Orthorhombic Cs2ZnCl2F3 from first principles

Cs2ZnCl2F3 was derived from Cs2ZnF5 (P4/mmm) by replacing 40% of the F by Cl in an ordered pattern.

The geometry is from r2SCAN (VASP, 520 eV cutoff) under symmetry constraints. Values from PBEsol (VASP) and the machine-learned potential SevenNet-l3i5 follow a separate relaxation.

Computing times, on virtual CPUs of a shared Intel Xeon server
Method | k-points | One run
r2SCAN (VASP) | 6×6×9 | not given
r2SCAN (GPAW) | 6×6×9 | 2.8 min on 8 CPUs
PBEsol (VASP) | 6×6×9 | not given
SevenNet-l3i5 | n/a | under 1 s on 1 CPU
One run is the wall time to compute the 8-atom cell from scratch, at fixed geometry with those k-points, plus any analysis of its bands, orbitals and charges, which differs between methods.

An atom moved by 0.9 Å as the cell relaxed, so its bonds may not be those that it was built with. The cell's proportions changed by 42% as it relaxed. A machine-learned potential finds that this structure, once disturbed, distorts and gains at least 61 meV per atom. The density of states is a broadened average over interpolated bands, and can be 20% or more from the value at the Fermi level itself.

data_Cs2ZnCl2F3
_symmetry_space_group_name_H-M 'Cmmm'
_symmetry_Int_Tables_number 65
_cell_length_a 7.814
_cell_length_b 11.113
_cell_length_c 4.198
_cell_angle_alpha 90
_cell_angle_beta 90
_cell_angle_gamma 90
loop_
_atom_site_label
_atom_site_fract_x
_atom_site_fract_y
_atom_site_fract_z
F1 0 0 0.5
Cl1 0.3234 0 0
F2 0 0.171 0
Zn1 0 0 0
Cs1 0.25 0.25 0.5

Formation energy (eV/atom): r2SCAN gives −2.196, PBEsol gives −1.995, SevenNet-l3i5 gives −2.016
Volume per atom (Å³): r2SCAN gives 22.78, PBEsol gives 22.12, SevenNet-l3i5 gives 24.54
Bulk modulus (GPa): SevenNet-l3i5 gives 21
Density of states within 0.4 eV of E_F (states/eV per atom): r2SCAN gives 0.33, PBEsol gives 0.33

It has no band gap in r2SCAN. The hybrid HSE06 in the program VASP has no result, as it failed a test of convergence.

At 0 K, SevenNet-l3i5 finds it unstable, with imaginary vibration at the zone centre (down to 59i cm⁻¹).